Relaxed structures: Fe4Co

Films of Fe4Co with (0001) faces were cut to different thicknesses. Each has the bulk's composition, and bare surfaces. Indices refer to the conventional cell of the ordered crystal (R-3m). On the cubic axes of the simpler crystal in which Fe and Co aren't told apart, (0001) is of the type {111}. The in-plane lattice was held at the bulk's, and all atoms relaxed.

The (0001) surface of Fe4Co (R-3m), 4.1 Å film, spin-polarized, relaxed in PBE (VASP):
5
Lattice="4.0269 0 0 -2.0135 3.4874 0 0 0 16.3343" pbc="T T F"
Fe 2.013 1.162 6.625
Fe 0 0 7.44
Co 0 2.325 8.167
Fe 2.013 1.162 8.894
Fe 0 0 9.709

The (0001) surface of Fe4Co (R-3m), 8.2 Å film, spin-polarized, relaxed in PBE (VASP):
10
Lattice="4.0269 0 0 -2.0135 3.4874 0 0 0 20.4495" pbc="T T F"
Fe 2.013 1.162 6.662
Fe 0 0 7.449
Co 0 2.325 8.082
Fe 2.013 1.162 8.998
Fe 0 0 9.844
Fe 0 2.325 10.605
Fe 2.013 1.162 11.452
Co 0 0 12.367
Fe 0 2.325 13.001
Fe 2.013 1.162 13.787

The (0001) surface of Fe4Co (R-3m), 12.3 Å film, spin-polarized, relaxed in PBE (VASP):
15
Lattice="4.0269 0 0 -2.0135 3.4874 0 0 0 24.5646" pbc="T T F"
Fe 2.013 1.162 6.645
Fe 0 0 7.437
Co 0 2.325 8.101
Fe 2.013 1.162 8.984
Fe 0 0 9.841
Fe 0 2.325 10.604
Fe 2.013 1.162 11.469
Co 0 0 12.282
Fe 0 2.325 13.096
Fe 2.013 1.162 13.96
Fe 0 0 14.724
Fe 0 2.325 15.58
Co 2.013 1.162 16.463
Fe 0 0 17.128
Fe 0 2.325 17.919
